Computed properties of Mg5SeS2Te2 (Imm2)

Mg5SeS2Te2 was modelled from Cd5Se3Te2 (Imm2; itself made from CdSe by substitution) by replacing Cd by Mg, then replacing 66.7% of the Se by S in an ordered pattern.

The geometry is from r2SCAN (our DFT code, 500 eV cutoff) under symmetry constraints. Single-point runs followed with the hybrid HSE06 (VASP). Values from PBEsol (our DFT code) and the machine-learned potential PET-MAD-S 1.6 follow a separate relaxation.

Computing times, on virtual CPUs of a shared Intel Xeon server
Method | k-points | One run
r2SCAN (our DFT code) | 6×6×6 | 3 min on 1 CPU
PBEsol (our DFT code) | 6×6×6 | 2.1 min on 1 CPU
MS0 (VASP) | 6×6×6 | not given
revTPSS (VASP) | 6×6×6 | not given
HSE06 (VASP) | 4×4×4 | not given
DD-RSH-CAM (our DFT code) | 4×4×4 | 3.6 min on 2 CPUs
PET-MAD-S 1.6 | n/a | under 1 s on 1 CPU
One run is the wall time to compute the 10-atom cell from scratch, at fixed geometry with those k-points, plus any analysis of its bands, orbitals and charges, which differs between methods. One run of DD-RSH-CAM (our DFT code) leaves out the run for its permittivity.

Spin-orbit coupling is left out of the properties listed below, though the crystal holds Te. The formation energy's elemental references include the S8 molecule.

Property | Method and value
Band gap (eV) | r2SCAN gives 2.34, HSE06 gives 2.57, PBEsol gives 1.64
Formation energy (eV/atom) | r2SCAN gives −1.351, PBEsol gives −1.115, PET-MAD-S 1.6 gives −1.368
Volume per atom (Å³) | r2SCAN gives 27.40, PBEsol gives 27.13, PET-MAD-S 1.6 gives 27.41
Mean static permittivity | r2SCAN gives 7.0, PBEsol gives 7.7
Bulk modulus (GPa) | PET-MAD-S 1.6 gives 45
Harmonic-mean electron mass (m_e) | r2SCAN gives 0.247
Harmonic-mean hole mass (m_e) | r2SCAN gives 0.57
Long-wavelength refractive index | r2SCAN gives 2.12, PBEsol gives 2.24

In r2SCAN the gap is direct; the valence edge is mainly Te p; the conduction edge is mainly Mg s.

At 0 K, r2SCAN finds no imaginary vibration at the zone centre.

Orthorhombic, Imm2 (No. 44), with a = 4.271 Å, b = 21.547 Å, c = 5.955 Å
S 4d (0, 0.0910, 0.748)
Se 2b (1/2, 0, 0.252)
Mg 4d (0, 0.1880, 0.966), 4d (0, 0.4078, 0.028), 2a (0, 0, 0.004)
Te 4d (0, 0.3038, 0.755)